Relaxed structures: Ge9Si2C

In Ge9Si2C, every Ge atom was replaced by Sn or Pb. Each began in the structure of Ge9Si2C, and the atoms and the lattice relaxed within its symmetry.

Ge9Si2C (P3m1), relaxed in r2SCAN (VASP):
{"group": "P3m1", "cell": {"a": 3.856, "c": 19.128}, "sites": [["C", "1a", 0, 0, 0.6894], ["Ge", "1a", 0, 0, 0.0179], ["Ge", "1a", 0, 0, 0.3618], ["Ge", "1a", 0, 0, 0.7945], ["Ge", "1c", "2/3", "1/3", 0.1866], ["Ge", "1c", "2/3", "1/3", 0.315], ["Ge", "1c", "2/3", "1/3", 0.5303], ["Ge", "1c", "2/3", "1/3", 0.6596], ["Ge", "1c", "2/3", "1/3", 0.8432], ["Ge", "1c", "2/3", "1/3", 0.9706], ["Si", "1a", 0, 0, 0.1435], ["Si", "1a", 0, 0, 0.4876]]}

Ge9Si2C (P3m1), relaxed in PBEsol (GPAW):
{"group": "P3m1", "cell": {"a": 3.857, "c": 19.17}, "sites": [["C", "1a", 0, 0, 0.6886], ["Ge", "1a", 0, 0, 0.0178], ["Ge", "1a", 0, 0, 0.3624], ["Ge", "1a", 0, 0, 0.7934], ["Ge", "1c", "2/3", "1/3", 0.1869], ["Ge", "1c", "2/3", "1/3", 0.315], ["Ge", "1c", "2/3", "1/3", 0.5313], ["Ge", "1c", "2/3", "1/3", 0.6605], ["Ge", "1c", "2/3", "1/3", 0.8427], ["Ge", "1c", "2/3", "1/3", 0.97], ["Si", "1a", 0, 0, 0.1433], ["Si", "1a", 0, 0, 0.488]]}

Ge9Si2C (P3m1), relaxed in MS-PBEl (VASP):
{"group": "P3m1", "cell": {"a": 3.869, "c": 19.132}, "sites": [["C", "1a", 0, 0, 0.6889], ["Ge", "1a", 0, 0, 0.0183], ["Ge", "1a", 0, 0, 0.3614], ["Ge", "1a", 0, 0, 0.7931], ["Ge", "1c", "2/3", "1/3", 0.1859], ["Ge", "1c", "2/3", "1/3", 0.315], ["Ge", "1c", "2/3", "1/3", 0.5311], ["Ge", "1c", "2/3", "1/3", 0.6599], ["Ge", "1c", "2/3", "1/3", 0.8427], ["Ge", "1c", "2/3", "1/3", 0.9718], ["Si", "1a", 0, 0, 0.1439], ["Si", "1a", 0, 0, 0.488]]}

Sn9Si2C (P3m1), relaxed in PBEsol (GPAW):
{"group": "P3m1", "cell": {"a": 4.285, "c": 21.586}, "sites": [["C", "1a", 0, 0, 0.6842], ["Si", "1a", 0, 0, 0.145], ["Si", "1a", 0, 0, 0.4891], ["Sn", "1a", 0, 0, 0.025], ["Sn", "1a", 0, 0, 0.3692], ["Sn", "1a", 0, 0, 0.7858], ["Sn", "1c", "2/3", "1/3", 0.1842], ["Sn", "1c", "2/3", "1/3", 0.3144], ["Sn", "1c", "2/3", "1/3", 0.5286], ["Sn", "1c", "2/3", "1/3", 0.6611], ["Sn", "1c", "2/3", "1/3", 0.8424], ["Sn", "1c", "2/3", "1/3", 0.971]]}

Sn9Si2C (P3m1), relaxed in MS-PBEl (VASP):
{"group": "P3m1", "cell": {"a": 4.327, "c": 21.756}, "sites": [["C", "1a", 0, 0, 0.6844], ["Si", "1a", 0, 0, 0.1456], ["Si", "1a", 0, 0, 0.488], ["Sn", "1a", 0, 0, 0.0256], ["Sn", "1a", 0, 0, 0.3679], ["Sn", "1a", 0, 0, 0.7864], ["Sn", "1c", "2/3", "1/3", 0.1847], ["Sn", "1c", "2/3", "1/3", 0.3147], ["Sn", "1c", "2/3", "1/3", 0.5272], ["Sn", "1c", "2/3", "1/3", 0.6603], ["Sn", "1c", "2/3", "1/3", 0.8431], ["Sn", "1c", "2/3", "1/3", 0.9721]]}
